Relaxed structures: ZnTlAlSe3Te

In ZnTlAlSe3Te, a fraction x of the Se atoms was replaced by S. Every composition used one cell of 7 atoms with 3 of these sites, and the atoms and the lattice relaxed.

ZnTlAlSe3Te (P1), relaxed in r2SCAN+rVV10:
7
Lattice="-5.6684 -0.0031 -0.0121 0.0703 -5.6819 -0.0112 2.7191 2.7202 5.9404" pbc="T T T"
Al -2.694 -2.932 0.007
Zn -5.654 -0.009 -0.005
Se -3.962 -4.448 1.387
Se -1.535 -1.351 1.404
Tl 0.081 -2.905 2.903
Te -1.659 1.025 4.354
Se 1.575 -1.364 4.519

ZnTlAlSe2STe (P1), relaxed in PBEsol:
7
Lattice="-5.5486 -0.0074 0.02 0.0644 -5.5694 0.0296 2.6301 2.6254 5.8951" pbc="T T T"
Se -3.846 -4.39 1.446
Se -1.513 -1.282 1.429
Tl 0.073 -2.856 2.931
Te -1.683 0.943 4.311
S 1.48 -1.406 4.585
Zn -2.859 -2.921 5.921
Al 0.026 -0.27 5.906

ZnTlAlSe2STe (P1), relaxed in r2SCAN:
7
Lattice="-5.6227 -0.0075 0.0154 0.0653 -5.6421 0.0262 2.6704 2.6638 5.9568" pbc="T T T"
Se -3.931 -4.402 1.427
Se -1.503 -1.345 1.412
Tl 0.077 -2.888 2.956
Te -1.654 0.992 4.384
S 1.458 -1.453 4.656
Zn -2.894 -2.952 5.974
Al 0.036 -0.275 5.965

ZnTlAlSe2STe (P1), relaxed in r2SCAN+rVV10:
7
Lattice="-5.5872 -0.0099 0.0044 0.0624 -5.604 0.0147 2.6661 2.6589 5.9059" pbc="T T T"
Se -3.897 -4.398 1.411
Se -1.513 -1.323 1.408
Tl 0.089 -2.857 2.921
Te -1.647 0.985 4.327
S 1.48 -1.413 4.584
Zn 2.717 -2.911 5.898
Al 0.046 -0.264 5.903

ZnTlAlSeS2Te (P1), relaxed in PBEsol:
7
Lattice="-5.4176 0.014 0.0098 0.084 -5.5728 0.0631 2.5681 2.5815 5.8453" pbc="T T T"
Al -2.565 -2.915 0.038
Zn -5.285 -5.517 0.093
S -3.769 -4.294 1.383
Se -1.469 -1.294 1.444
Tl 0.099 -2.9 2.92
Te -1.665 0.904 4.255
S 1.482 -1.463 4.589

ZnTlAlSeS2Te (P1), relaxed in r2SCAN:
7
Lattice="-5.494 0.0136 0.0031 0.0846 -5.6399 0.0555 2.6119 2.6216 5.9043" pbc="T T T"
Al -2.598 -2.959 0.036
Zn -5.364 -5.577 0.076
S -3.854 -4.308 1.36
Se -1.462 -1.354 1.426
Tl 0.107 -2.926 2.94
Te -1.632 0.956 4.326
S 1.462 -1.502 4.65

ZnTlAlSeS2Te (P1), relaxed in r2SCAN+rVV10:
7
Lattice="-5.4527 0.0062 -0.0035 0.0766 -5.6081 0.0444 2.6028 2.6215 5.8563" pbc="T T T"
Al -2.583 -2.946 0.025
Zn -5.334 -5.554 0.063
S -3.816 -4.311 1.349
Se -1.474 -1.334 1.422
Tl 0.113 -2.9 2.909
Te -1.629 0.951 4.271
S 1.476 -1.464 4.583

ZnTlAlS3Te (P1), relaxed in PBEsol:
7
Lattice="-5.4072 0.0503 0.061 0.1205 -5.4621 0.0685 2.4919 2.505 5.7796" pbc="T T T"
Al -2.527 -2.784 0.103
Zn -5.379 0.052 0.094
S -3.747 -4.162 1.437
S -1.384 -1.299 1.38
Tl 0.059 -2.838 2.892
Te -1.734 0.864 4.215
S 1.427 -1.43 4.582

ZnTlAlS3Te (P1), relaxed in r2SCAN:
7
Lattice="-5.4798 0.0474 0.0469 0.1186 -5.531 0.057 2.5428 2.5515 5.8319" pbc="T T T"
Al -2.554 -2.832 0.094
Zn -5.46 0.059 0.078
S -3.829 -4.184 1.405
S -1.385 -1.36 1.359
Tl 0.072 -2.859 2.903
Te -1.691 0.922 4.279
S 1.415 -1.464 4.625

ZnTlAlS3Te (P1), relaxed in r2SCAN+rVV10:
7
Lattice="-5.4463 0.0362 0.0384 0.1069 -5.4949 0.0486 2.541 2.5484 5.7869" pbc="T T T"
Al -2.546 -2.819 0.086
Zn -5.429 0.045 0.072
S -3.8 -4.188 1.393
S -1.4 -1.338 1.357
Tl 0.076 -2.832 2.876
Te -1.685 0.91 4.225
S 1.431 -1.428 4.564
